Relaxed structures: InAlN2

In InAlN2, every N atom was replaced by P or Sb. Each began in the structure of InAlN2, and the atoms and the lattice relaxed within its symmetry.

InAlN2 (P3m1), relaxed in WC (Quantum ESPRESSO):
{"group": "P3m1", "cell": {"a": 3.313, "c": 5.463}, "sites": [["Al", "1a", 0, 0, 0.5039], ["In", "1c", "2/3", "1/3", 0.005], ["N", "1a", 0, 0, 0.8469], ["N", "1c", "2/3", "1/3", 0.4042]]}

InAlP2 (P3m1), relaxed in PBEsol (VASP):
{"group": "P3m1", "cell": {"a": 3.999, "c": 6.585}, "sites": [["Al", "1a", 0, 0, 0.5014], ["In", "1c", "2/3", "1/3", 0.0056], ["P", "1a", 0, 0, 0.8606], ["P", "1c", "2/3", "1/3", 0.3924]]}

InAlSb2 (P3m1), relaxed in PBEsol (VASP):
{"group": "P3m1", "cell": {"a": 4.47, "c": 7.363}, "sites": [["Al", "1a", 0, 0, 0.5012], ["In", "1c", "2/3", "1/3", 0.0054], ["Sb", "1a", 0, 0, 0.8645], ["Sb", "1c", "2/3", "1/3", 0.3888]]}

InAlSb2 (P3m1), relaxed in WC (Quantum ESPRESSO):
{"group": "P3m1", "cell": {"a": 4.466, "c": 7.358}, "sites": [["Al", "1a", 0, 0, 0.5011], ["In", "1c", "2/3", "1/3", 0.0056], ["Sb", "1a", 0, 0, 0.8641], ["Sb", "1c", "2/3", "1/3", 0.3892]]}
